Relaxed structures: Nb4As3P

Films of Nb4As3P with (010) faces were cut to different thicknesses. Each has the bulk's composition, and bare surfaces. Indices refer to the conventional cell of the ordered crystal (Cm). On the tetragonal axes of the simpler crystal in which P and As aren't told apart, (010) is of the type {100}. The in-plane lattice was held at the bulk's, and all atoms relaxed.

Nb4As3P (Cm), relaxed in PBEsol:
{"group": "Cm", "cell": {"a": 12.004, "b": 3.417, "c": 6.807, "beta": 106.45}, "sites": [["As", "2a", 0.1698, 0.5, 0.5848], ["As", "2a", 0.4166, 0.5, 0.9593], ["As", "2a", 0.4185, 0.5, 0.4584], ["Nb", "2a", 0.0013, 0.5, 0.7541], ["Nb", "2a", 0.0022, 0.5, 0.2478], ["Nb", "2a", 0.2463, 0, 0.8829], ["Nb", "2a", 0.2475, 0, 0.3639], ["P", "2a", 0.1657, 0.5, 0.0829]]}

The (010) surface of Nb4As3P (Cm), 3.4 Å film, relaxed in r2SCAN:
16
Lattice="6.8456 0 0 -3.4198 11.684 0 0 0 14.7089" pbc="T T F"
As -1.719 7.033 4.942
As 1.723 7.016 5.003
Nb -0.035 5.895 6.576
Nb 3.456 5.885 6.574
P 5.139 4.089 7.037
Nb -1.759 8.258 7.093
Nb 1.765 8.269 7.134
As 1.71 4.169 7.345
As 0 10.011 7.364
Nb -0.049 2.416 7.616
Nb 3.475 2.427 7.575
P 3.429 9.931 7.672
Nb 5.166 0.043 8.135
Nb 1.675 0.053 8.132
As 3.433 1.175 9.706
As -0.009 1.191 9.767

The (010) surface of Nb4As3P (Cm), 3.4 Å film, relaxed in PBEsol:
16
Lattice="6.8069 0.0001 0 -3.4003 11.5124 0 0 0 14.7089" pbc="T T F"
As -1.719 7.027 5.03
As 1.721 6.964 5.103
Nb -0.035 5.825 6.701
Nb 3.437 5.786 6.651
P 5.118 3.956 6.82
As -0.002 9.918 7.037
Nb -1.715 8.064 7.263
Nb 1.718 8.087 7.297
Nb -0.015 2.308 7.446
Nb 3.418 2.331 7.412
As 1.698 4.162 7.672
P 3.418 9.712 7.889
Nb 1.665 0.069 8.008
Nb 5.137 0.03 8.058
As 3.421 1.208 9.606
As -0.019 1.271 9.679

The (010) surface of Nb4As3P (Cm), 5.1 Å film, relaxed in r2SCAN:
24
Lattice="6.8456 0 0 -3.4198 11.684 0 0 0 16.4177" pbc="T T F"
As 0.025 9.792 6.443
As -1.706 6.885 6.498
As 1.724 6.867 6.499
P 3.364 9.873 6.52
Nb 5.16 0.1 6.564
Nb 3.832 2.71 6.568
Nb -0.32 2.832 6.574
Nb -1.775 11.55 6.634
As 3.4 0.859 8.209
As 0.023 0.984 8.209
As 1.73 3.81 8.209
P 5.123 3.957 8.209
Nb -0.015 5.833 8.209
Nb 3.424 5.846 8.209
Nb 1.786 8.793 8.209
Nb -1.815 8.858 8.209
Nb 3.832 2.71 9.85
Nb -0.32 2.832 9.844
Nb -1.775 11.55 9.784
Nb 5.16 0.1 9.854
As -1.706 6.885 9.92
As 1.724 6.867 9.919
P 3.364 9.873 9.898
As 0.025 9.792 9.974

The (010) surface of Nb4As3P (Cm), 5.1 Å film, relaxed in PBEsol:
24
Lattice="6.8069 0.0001 0 -3.4003 11.5124 0 0 0 16.4177" pbc="T T F"
As -1.704 6.762 6.485
As 1.703 6.759 6.478
As 0.028 9.633 6.461
Nb 5.131 0.099 6.578
Nb 3.75 2.702 6.592
Nb -0.292 2.8 6.59
P 3.364 9.729 6.564
Nb -1.747 11.426 6.6
As 3.367 0.84 8.209
As 0.039 0.952 8.209
As 1.721 3.724 8.209
P 5.096 3.9 8.209
Nb -0.007 5.75 8.209
Nb 3.401 5.759 8.209
Nb -1.787 8.703 8.209
Nb 1.776 8.659 8.209
Nb 5.131 0.099 9.84
Nb 3.75 2.702 9.826
Nb -0.292 2.8 9.827
Nb -1.747 11.426 9.817
As -1.704 6.762 9.932
As 1.703 6.759 9.939
P 3.364 9.729 9.853
As 0.028 9.633 9.957

The (010) surface of Nb4As3P (Cm), 6.8 Å film, relaxed in r2SCAN:
32
Lattice="6.8456 0 0 -3.4198 11.684 0 0 0 18.1266" pbc="T T F"
As 0.005 9.363 6.168
P 3.422 9.479 6.351
As -1.723 6.098 6.642
Nb -1.728 11.228 6.583
Nb 1.733 11.224 6.559
As 1.728 6.077 6.68
Nb -0.046 3.986 6.944
Nb 3.471 3.97 6.939
As 3.431 1.349 7.538
As -0.008 1.38 7.492
Nb -1.772 8.498 8.039
Nb 1.777 8.475 8.038
P 5.132 4.077 8.737
As 1.717 4.039 8.784
Nb -0.04 5.994 8.819
Nb 3.465 5.994 8.822
Nb 1.67 0.152 9.307
Nb 5.175 0.152 9.305
As 0.007 9.881 9.343
P 3.422 9.919 9.39
Nb 3.487 2.633 10.089
Nb -0.063 2.656 10.088
As -1.718 7.222 10.635
As 1.721 7.191 10.589
Nb -1.755 9.828 11.183
Nb 1.761 9.812 11.187
As 3.437 0.235 11.447
As -0.013 0.256 11.484
Nb -0.018 5.386 11.543
Nb 3.443 5.382 11.568
P 5.132 3.637 11.776
As 1.715 3.521 11.958

The (010) surface of Nb4As3P (Cm), 6.8 Å film, relaxed in PBEsol:
32
Lattice="6.8069 0.0001 0 -3.4003 11.5124 0 0 0 18.1266" pbc="T T F"
As 0.006 9.197 6.223
P 3.402 9.312 6.397
Nb -1.724 11.056 6.585
Nb 1.729 11.052 6.563
As -1.714 6.026 6.663
As 1.719 6 6.7
Nb -0.044 3.924 6.924
Nb 3.451 3.904 6.923
As -0.009 1.369 7.508
As 3.411 1.328 7.552
Nb -1.763 8.372 8.074
Nb 1.768 8.351 8.078
P 5.104 4.024 8.722
As 1.706 3.992 8.77
Nb -0.044 5.92 8.831
Nb 3.449 5.916 8.835
Nb 1.656 0.163 9.296
Nb 5.15 0.16 9.291
As 0.006 9.748 9.357
P 3.404 9.78 9.405
Nb 3.469 2.594 10.049
Nb -0.063 2.616 10.052
As -1.709 7.125 10.618
As 1.711 7.084 10.574
Nb -1.745 9.68 11.202
Nb 1.751 9.66 11.204
As 3.419 0.244 11.427
As -0.014 0.27 11.464
Nb -0.024 5.3 11.541
Nb 3.429 5.296 11.563
P 5.102 3.556 11.729
As 1.706 3.441 11.904

The (010) surface of Nb4As3P (Cm), 8.5 Å film, relaxed in r2SCAN:
40
Lattice="6.8456 0 0 -3.4198 11.684 0 0 0 19.8354" pbc="T T F"
As 1.711 6.837 6.428
As -1.713 6.852 6.439
As 0.044 9.827 6.414
Nb 5.154 0.132 6.599
Nb -0.349 2.816 6.634
Nb 3.804 2.768 6.614
P 3.378 9.919 6.553
Nb -1.739 11.587 6.621
As 1.729 3.854 8.02
Nb -1.799 8.815 8.114
Nb 1.789 8.759 8.111
Nb -0.031 5.839 8.155
Nb 3.45 5.852 8.18
As 3.417 0.918 8.271
As 0.01 0.967 8.281
P 5.125 3.925 8.34
Nb 3.424 2.948 9.918
Nb 0.01 2.985 9.918
As 1.719 6.792 9.918
As -1.717 6.856 9.918
As 0.006 9.628 9.918
P 3.416 9.68 9.918
Nb -1.732 11.593 9.918
Nb 1.741 11.575 9.918
P 5.125 3.925 11.495
As 3.417 0.918 11.564
As 0.01 0.967 11.554
Nb -0.031 5.839 11.68
Nb 3.45 5.852 11.655
Nb -1.799 8.815 11.721
Nb 1.789 8.759 11.724
As 1.729 3.854 11.815
Nb 5.154 0.132 13.237
Nb -0.349 2.816 13.201
Nb 3.804 2.768 13.221
Nb -1.739 11.587 13.214
P 3.378 9.919 13.283
As 1.711 6.837 13.408
As -1.713 6.852 13.397
As 0.044 9.827 13.422

The (010) surface of Nb4As3P (Cm), 8.5 Å film, relaxed in PBEsol:
40
Lattice="6.8069 0.0001 0 -3.4003 11.5124 0 0 0 19.8354" pbc="T T F"
As -1.7 6.737 6.423
As 1.698 6.736 6.416
As 0.037 9.677 6.474
Nb 5.127 0.132 6.609
Nb -0.336 2.79 6.647
Nb 3.757 2.763 6.641
P 3.369 9.774 6.607
Nb -1.727 11.463 6.602
As 1.713 3.786 8.038
Nb 1.775 8.626 8.14
Nb -1.778 8.67 8.135
Nb -0.029 5.756 8.178
Nb 3.432 5.758 8.189
As 0.014 0.944 8.284
As 3.392 0.9 8.273
P 5.1 3.869 8.362
Nb 0.014 2.939 9.918
Nb 3.399 2.907 9.918
As -1.71 6.742 9.918
As 1.713 6.672 9.918
As 0.005 9.476 9.918
P 3.401 9.525 9.918
Nb -1.721 11.421 9.918
Nb 1.729 11.404 9.918
P 5.1 3.869 11.473
As 0.014 0.944 11.551
As 3.392 0.9 11.562
Nb 3.432 5.758 11.647
Nb -0.029 5.756 11.657
Nb 1.775 8.626 11.696
Nb -1.778 8.67 11.701
As 1.713 3.786 11.797
Nb 5.127 0.132 13.226
Nb -0.336 2.79 13.188
Nb 3.757 2.763 13.194
P 3.369 9.774 13.228
Nb -1.727 11.463 13.233
As -1.7 6.737 13.412
As 1.698 6.736 13.42
As 0.037 9.677 13.361
